Orthorhombic CsRbGeBrI5 from first principles

CsRbGeBrI5 was built from Cs2SnClI5 (I4mm; itself made from Cs2SnI6 by substitution) by replacing 50% of the Cs by Rb in an ordered pattern, then replacing Cl by Br, then replacing Sn by Ge.

Method
Quantum ESPRESSO relaxed the cell in PBEsol, with GBRV 1.5 ultrasoft PBEsol pseudopotentials, cutoffs of 60 Ry for the orbitals and 480 Ry for the density, and Gaussian smearing of 0.1 eV. A copy was also relaxed with the machine-learned potential PET-OMAD-S.

Computing times, on virtual CPUs of a shared server
Method | k-points | One run
PBEsol (Quantum ESPRESSO) | 6×6×6 | 4.7 min on 16 CPUs
PET-OMAD-S | n/a | under 1 s on 1 CPU
One run is the wall time to compute the 9-atom cell from scratch, at fixed geometry with those k-points, plus any analysis of its bands, orbitals and charges, which differs between methods.

The formation energy's elemental references include the Br2 molecule and the I2 molecule.

Structure
The crystal is orthorhombic (Imm2). Its primitive cell in fractional coordinates:
a, b, c = 7.93, 7.93, 7.93 Å; α, β, γ = 120.98°, 120.54°, 88.69°
Br 0.7741 0.7741 0
Ge 0.9968 0.9968 0
I 0.2447 0.246 0.496
I 0.2415 0.2415 0
I 0.75 0.7487 0.504
I 0.75 0.246 0.0012
I 0.2447 0.7487 0.9988
Rb 0.25 0.75 0.5
Cs 0.7482 0.2482 0.5

Ge has 1 Br at 2.53 and 5 I at 2.75 to 2.78 Å.

Stability
At 0 K, PET-OMAD-S finds no imaginary vibration in a supercell of 72 atoms.

Properties
Formation energy (eV/atom): PBEsol gives −1.035, PET-OMAD-S gives −0.982
Volume per atom (Å³): PBEsol gives 38.71, PET-OMAD-S gives 38.36
Bulk modulus (GPa): PET-OMAD-S gives 13

It has no band gap in PBEsol.